Relaxed structures: ZrO2

Films of ZrO2 with (010) faces were cut to different thicknesses. Each has the bulk's composition, and bare surfaces. The in-plane lattice was held at the bulk's, and all atoms relaxed.

The (010) surface of ZrO2 (Pca21), 5.1 Å film, relaxed in PBEsol:
12
Lattice="5.0704 0 0 0 5.2562 0 0 0 17.3441" pbc="T T F"
O 2.124 0.887 6.565
O 4.659 1.741 6.565
Zr 3.708 0.38 7.604
Zr 1.173 2.248 7.604
O 2.504 3.868 8.247
O 5.039 4.016 8.247
O 2.504 1.24 9.097
O 5.039 1.388 9.097
Zr 3.708 3.008 9.741
Zr 1.173 4.876 9.741
O 2.124 3.515 10.779
O 4.659 4.369 10.779

The (010) surface of ZrO2 (Pca21), 10.1 Å film, relaxed in PBEsol:
24
Lattice="5.0704 0 0 0 5.2562 0 0 0 22.3942" pbc="T T F"
O 2.169 0.888 6.55
O 4.704 1.74 6.55
Zr 3.757 0.345 7.581
Zr 1.221 2.283 7.581
O 2.486 3.939 8.385
O 5.021 3.945 8.385
O 0.04 1.33 9.014
O 2.575 1.298 9.014
Zr 3.796 2.879 9.835
Zr 1.261 5.006 9.835
O 1.888 3.28 10.792
O 4.424 4.605 10.792
O 1.888 0.651 11.602
O 4.424 1.977 11.602
Zr 3.796 0.25 12.559
Zr 1.261 2.378 12.559
O 2.575 3.926 13.38
O 0.04 3.958 13.38
O 2.486 1.311 14.009
O 5.021 1.317 14.009
Zr 3.757 2.973 14.813
Zr 1.221 4.911 14.813
O 2.169 3.516 15.844
O 4.704 4.368 15.844

The (010) surface of ZrO2 (Pca21), 15.2 Å film, relaxed in PBEsol:
36
Lattice="5.0704 0 0 0 5.2562 0 0 0 27.4442" pbc="T T F"
O 2.19 0.887 6.551
O 4.725 1.741 6.551
Zr 3.778 0.341 7.58
Zr 1.243 2.287 7.58
O 2.505 3.943 8.397
O 5.041 3.941 8.397
O 0.065 1.324 9.01
O 2.6 1.305 9.01
Zr 3.823 2.865 9.843
Zr 1.287 5.02 9.843
O 1.94 3.3 10.821
O 4.475 4.585 10.821
O 1.895 0.665 11.592
O 4.431 1.963 11.592
Zr 3.775 0.191 12.556
Zr 1.24 2.438 12.556
O 5.036 3.87 13.509
O 2.501 4.015 13.509
O 5.036 1.242 13.935
O 2.501 1.386 13.935
Zr 3.775 2.819 14.889
Zr 1.24 5.066 14.889
O 1.895 3.293 15.852
O 4.431 4.592 15.852
O 1.94 0.671 16.623
O 4.475 1.957 16.623
Zr 3.823 0.236 17.602
Zr 1.287 2.392 17.602
O 2.6 3.933 18.434
O 0.065 3.952 18.434
O 2.505 1.315 19.048
O 5.041 1.313 19.048
Zr 3.778 2.97 19.864
Zr 1.243 4.915 19.864
O 2.19 3.515 20.894
O 4.725 4.369 20.894
